WMo2Pt2 (I4mm)

This crystal was built from WMo2Co2 (Imm2; itself made from Mo by substitution) by replacing Co by Pt.

Structure relaxed by r2SCAN in the program VASP. Relaxed separately: PBEsol (Quantum ESPRESSO) and the machine-learned potential PET-OMat-S.

Computing times, on virtual CPUs of a shared AMD EPYC server
Method | k-points | One run
r2SCAN (VASP) | 12×12×12 | not given
r2SCAN (GPAW) | 12×12×12 | 17 min on 8 CPUs
PBEsol (Quantum ESPRESSO) | 12×12×12 | not given
v2-sregTM (VASP) | 12×12×12 | not given
LAK (VASP) | 12×12×12 | not given
PET-OMat-S | n/a | under 1 s on 1 CPU
One run is the wall time to compute the 5-atom cell from scratch, at fixed geometry with those k-points, plus any analysis of its bands, orbitals and charges, which differs between methods.

The density of states is a broadened average over interpolated bands, and can be 20% or more from the value at the Fermi level itself.

The crystal is tetragonal (I4mm). Its primitive cell in extended XYZ format, in Å:
5
Lattice="-3.276 0 0 0 3.276 0 1.638 -1.638 -7.2763" pbc="T T T"
Pt -1.638 1.638 -1.431
Pt 0 0 -2.936
Mo -1.638 1.638 -4.302
Mo 0 0 -5.816
W 0 0 -0.068

Property | Method and value
Formation energy (eV/atom) | r2SCAN gives −0.119, PBEsol gives −0.118, PET-OMat-S gives −0.099
Volume per atom (Å³) | r2SCAN gives 15.62, PBEsol gives 15.29, PET-OMat-S gives 15.81
Bulk modulus (GPa) | PET-OMat-S gives 258
Density of states at E_F (states/eV per atom) | r2SCAN gives 0.53, PBEsol gives 0.55

It has no band gap in r2SCAN, and the states at the Fermi level are mainly Mo d, Pt d and W d.

At 0 K, PET-OMat-S finds no imaginary vibration in a supercell of 80 atoms.